Relaxed structures: ZnAs

A uniaxial stress strained ZnAs along [010]. Positive strain is tensile. The atoms and the rest of the lattice relaxed, so that the only stress is the imposed one.

ZnAs (Pbca), -1.2% uniaxial strain along [010], relaxed in PBE (GPAW):
{"group": "Pbca", "cell": {"a": 5.761, "b": 7.236, "c": 7.655}, "sites": [["As", "8c", 0.137, 0.0748, 0.1011], ["Zn", "8c", 0.0415, 0.615, 0.8657]]}

ZnAs (Pbca), +1.2% uniaxial strain along [010], relaxed in PBE (GPAW):
{"group": "Pbca", "cell": {"a": 5.713, "b": 7.412, "c": 7.621}, "sites": [["As", "8c", 0.1367, 0.0739, 0.1023], ["Zn", "8c", 0.0384, 0.6174, 0.8672]]}

ZnAs (Pbca), +2.4% uniaxial strain along [010], relaxed in PBE (GPAW):
{"group": "Pbca", "cell": {"a": 5.689, "b": 7.5, "c": 7.606}, "sites": [["As", "8c", 0.1366, 0.0736, 0.1027], ["Zn", "8c", 0.0371, 0.6185, 0.8678]]}

ZnAs (Pbca), +2.4% uniaxial strain along [010], other dimensions held, relaxed in PBE (GPAW):
{"group": "Pbca", "cell": {"a": 5.737, "b": 7.5, "c": 7.637}, "sites": [["As", "8c", 0.1361, 0.0734, 0.1024], ["Zn", "8c", 0.0372, 0.618, 0.8678]]}
